Relaxed structures: Hf2Cr3Si

In Hf2Cr3Si, one Hf atom in 12 was replaced by Zr, Nb or La. All runs used one cell of 36 atoms, in which the atoms and the lattice relaxed.

Zr substituting for Hf in Hf2Cr3Si (P63/mmc), 1 in 12, relaxed in r2SCAN:
{"group": "P31m", "cell": {"a": 8.583, "c": 8.255}, "sites": [["Cr", "3c", 0, 0.1605, 0.2492], ["Cr", "3c", 0, 0.5065, 0.7502], ["Cr", "6d", 0.1611, 0.8267, 0.7504], ["Cr", "6d", 0.1729, 0.5061, 0.25], ["Hf", "1a", 0, 0, 0.9364], ["Hf", "2b", "1/3", "2/3", 0.5638], ["Hf", "2b", "1/3", "2/3", 0.9363], ["Hf", "3c", 0, 0.6662, 0.4359], ["Hf", "3c", 0, 0.6667, 0.0639], ["Si", "3c", 0, 0.3335, 0], ["Si", "3c", 0, 0.3342, 0.5], ["Zr", "1a", 0, 0, 0.5638]]}

Zr substituting for Hf in Hf2Cr3Si (P63/mmc), 1 in 12, relaxed in PBEsol:
{"group": "P31m", "cell": {"a": 8.511, "c": 8.22}, "sites": [["Cr", "3c", 0, 0.1608, 0.2493], ["Cr", "3c", 0, 0.5061, 0.7502], ["Cr", "6d", 0.1614, 0.827, 0.7504], ["Cr", "6d", 0.1726, 0.5058, 0.25], ["Hf", "1a", 0, 0, 0.9356], ["Hf", "2b", "1/3", "2/3", 0.5644], ["Hf", "2b", "1/3", "2/3", 0.9357], ["Hf", "3c", 0, 0.6663, 0.4354], ["Hf", "3c", 0, 0.6666, 0.0645], ["Si", "3c", 0, 0.3335, 0], ["Si", "3c", 0, 0.334, 0.5], ["Zr", "1a", 0, 0, 0.5642]]}

Nb substituting for Hf in Hf2Cr3Si (P63/mmc), 1 in 12, relaxed in r2SCAN:
{"group": "P31m", "cell": {"a": 8.559, "c": 8.239}, "sites": [["Cr", "3c", 0, 0.4935, 0.2502], ["Cr", "3c", 0, 0.8397, 0.7489], ["Cr", "6d", 0.1601, 0.3318, 0.2507], ["Cr", "6d", 0.1729, 0.6671, 0.7499], ["Hf", "1a", 0, 0, 0.064], ["Hf", "2b", "1/3", "2/3", 0.065], ["Hf", "2b", "1/3", "2/3", 0.4364], ["Hf", "3c", 0, 0.3308, 0.5632], ["Hf", "3c", 0, 0.3331, 0.9361], ["Nb", "1a", 0, 0, 0.4345], ["Si", "3c", 0, 0.6668, 0.0002], ["Si", "3c", 0, 0.6678, 0.4999]]}

Nb substituting for Hf in Hf2Cr3Si (P63/mmc), 1 in 12, relaxed in PBEsol:
{"group": "P31m", "cell": {"a": 8.489, "c": 8.204}, "sites": [["Cr", "3c", 0, 0.4939, 0.2502], ["Cr", "3c", 0, 0.8394, 0.7489], ["Cr", "6d", 0.1603, 0.3318, 0.2507], ["Cr", "6d", 0.1726, 0.6671, 0.7498], ["Hf", "1a", 0, 0, 0.0649], ["Hf", "2b", "1/3", "2/3", 0.0653], ["Hf", "2b", "1/3", "2/3", 0.4357], ["Hf", "3c", 0, 0.3309, 0.5636], ["Hf", "3c", 0, 0.3331, 0.9356], ["Nb", "1a", 0, 0, 0.4347], ["Si", "3c", 0, 0.6669, 0.0002], ["Si", "3c", 0, 0.668, 0.4999]]}

La substituting for Hf in Hf2Cr3Si (P63/mmc), 1 in 12, relaxed in r2SCAN:
{"group": "P31m", "cell": {"a": 8.617, "c": 8.283}, "sites": [["Cr", "3c", 0, 0.4906, 0.2486], ["Cr", "3c", 0, 0.8377, 0.7554], ["Cr", "6d", 0.166, 0.3406, 0.2481], ["Cr", "6d", 0.1734, 0.6667, 0.7502], ["Hf", "1a", 0, 0, 0.0624], ["Hf", "2b", "1/3", "2/3", 0.0632], ["Hf", "2b", "1/3", "2/3", 0.4355], ["Hf", "3c", 0, 0.3333, 0.9353], ["Hf", "3c", 0, 0.3336, 0.566], ["La", "1a", 0, 0, 0.4351], ["Si", "3c", 0, 0.6534, 0.5006], ["Si", "3c", 0, 0.6662, 0.9994]]}

La substituting for Hf in Hf2Cr3Si (P63/mmc), 1 in 12, relaxed in PBEsol:
{"group": "P31m", "cell": {"a": 8.548, "c": 8.245}, "sites": [["Cr", "3c", 0, 0.1623, 0.2448], ["Cr", "3c", 0, 0.509, 0.7516], ["Cr", "6d", 0.1664, 0.8257, 0.7518], ["Cr", "6d", 0.173, 0.5062, 0.2498], ["Hf", "1a", 0, 0, 0.9371], ["Hf", "2b", "1/3", "2/3", 0.5647], ["Hf", "2b", "1/3", "2/3", 0.9363], ["Hf", "3c", 0, 0.6664, 0.0649], ["Hf", "3c", 0, 0.6667, 0.4338], ["La", "1a", 0, 0, 0.5659], ["Si", "3c", 0, 0.3337, 0.0005], ["Si", "3c", 0, 0.3458, 0.4995]]}
